Relaxed structures: Nb4Fe2NiPtSn4

In Nb4Fe2NiPtSn4, every Nb atom was replaced by V or Ta. Each began in the structure of Nb4Fe2NiPtSn4, and the atoms and the lattice relaxed within its symmetry.

Nb4Fe2NiPtSn4 (I-4), relaxed in AM05 (VASP):
{"group": "I-4", "cell": {"a": 6.002, "c": 11.966}, "sites": [["Fe", "2a", 0, 0, 0], ["Fe", "2c", 0, 0.5, 0.25], ["Nb", "8g", 0.2353, 0.7522, 0.1262], ["Ni", "2d", 0, 0.5, 0.75], ["Pt", "2b", 0, 0, 0.5], ["Sn", "8g", 0.2421, 0.753, 0.8712]]}

V4Fe2NiPtSn4 (I-4), relaxed in PBEsol (our DFT code):
{"group": "I-4", "cell": {"a": 5.846, "c": 11.634}, "sites": [["Fe", "2a", 0, 0, 0], ["Fe", "2c", 0, 0.5, 0.25], ["Ni", "2d", 0, 0.5, 0.75], ["Pt", "2b", 0, 0, 0.5], ["Sn", "8g", 0.2384, 0.7534, 0.8692], ["V", "8g", 0.2316, 0.7492, 0.1244]]}

V4Fe2NiPtSn4 (I-4), relaxed in r2SCAN (our DFT code):
{"group": "I-4", "cell": {"a": 5.877, "c": 11.694}, "sites": [["Fe", "2a", 0, 0, 0], ["Fe", "2c", 0, 0.5, 0.25], ["Ni", "2d", 0, 0.5, 0.75], ["Pt", "2b", 0, 0, 0.5], ["Sn", "8g", 0.2384, 0.7527, 0.8692], ["V", "8g", 0.2306, 0.7489, 0.1242]]}

Ta4Fe2NiPtSn4 (I-4), relaxed in PBEsol (our DFT code):
{"group": "I-4", "cell": {"a": 5.997, "c": 11.954}, "sites": [["Fe", "2a", 0, 0, 0], ["Fe", "2c", 0, 0.5, 0.25], ["Ni", "2d", 0, 0.5, 0.75], ["Pt", "2b", 0, 0, 0.5], ["Sn", "8g", 0.2415, 0.7551, 0.8709], ["Ta", "8g", 0.2371, 0.752, 0.1259]]}

Ta4Fe2NiPtSn4 (I-4), relaxed in r2SCAN (our DFT code):
{"group": "I-4", "cell": {"a": 6.025, "c": 12.01}, "sites": [["Fe", "2a", 0, 0, 0], ["Fe", "2c", 0, 0.5, 0.25], ["Ni", "2d", 0, 0.5, 0.75], ["Pt", "2b", 0, 0, 0.5], ["Sn", "8g", 0.2414, 0.7544, 0.8709], ["Ta", "8g", 0.236, 0.7516, 0.1258]]}

Ta4Fe2NiPtSn4 (I-4), relaxed in AM05 (VASP):
{"group": "I-4", "cell": {"a": 5.99, "c": 11.942}, "sites": [["Fe", "2a", 0, 0, 0], ["Fe", "2c", 0, 0.5, 0.25], ["Ni", "2d", 0, 0.5, 0.75], ["Pt", "2b", 0, 0, 0.5], ["Sn", "8g", 0.2416, 0.7551, 0.8709], ["Ta", "8g", 0.2371, 0.7518, 0.1259]]}

V4Fe2NiPtSn4 (I-4), held on the lattice of Nb4Fe2NiPtSn4, relaxed in HSE06 (our DFT code):
{"group": "I-4", "cell": {"a": 6.004, "c": 11.966}, "sites": [["Fe", "2a", 0, 0, 0], ["Fe", "2c", 0, 0.5, 0.25], ["Ni", "2d", 0, 0.5, 0.75], ["Pt", "2b", 0, 0, 0.5], ["Sn", "8g", 0.2377, 0.7503, 0.8688], ["V", "8g", 0.2247, 0.7456, 0.1225]]}

V4Fe2NiPtSn4 (I-4), held on the lattice of Nb4Fe2NiPtSn4, relaxed in PBEsol (our DFT code):
{"group": "I-4", "cell": {"a": 6.0, "c": 11.962}, "sites": [["Fe", "2a", 0, 0, 0], ["Fe", "2c", 0, 0.5, 0.25], ["Ni", "2d", 0, 0.5, 0.75], ["Pt", "2b", 0, 0, 0.5], ["Sn", "8g", 0.2386, 0.7529, 0.8693], ["V", "8g", 0.2299, 0.748, 0.1238]]}

V4Fe2NiPtSn4 (I-4), held on the lattice of Nb4Fe2NiPtSn4, relaxed in r2SCAN (our DFT code):
{"group": "I-4", "cell": {"a": 6.036, "c": 12.035}, "sites": [["Fe", "2a", 0, 0, 0], ["Fe", "2c", 0, 0.5, 0.25], ["Ni", "2d", 0, 0.5, 0.75], ["Pt", "2b", 0, 0, 0.5], ["Sn", "8g", 0.2386, 0.7521, 0.8693], ["V", "8g", 0.2287, 0.7476, 0.1236]]}
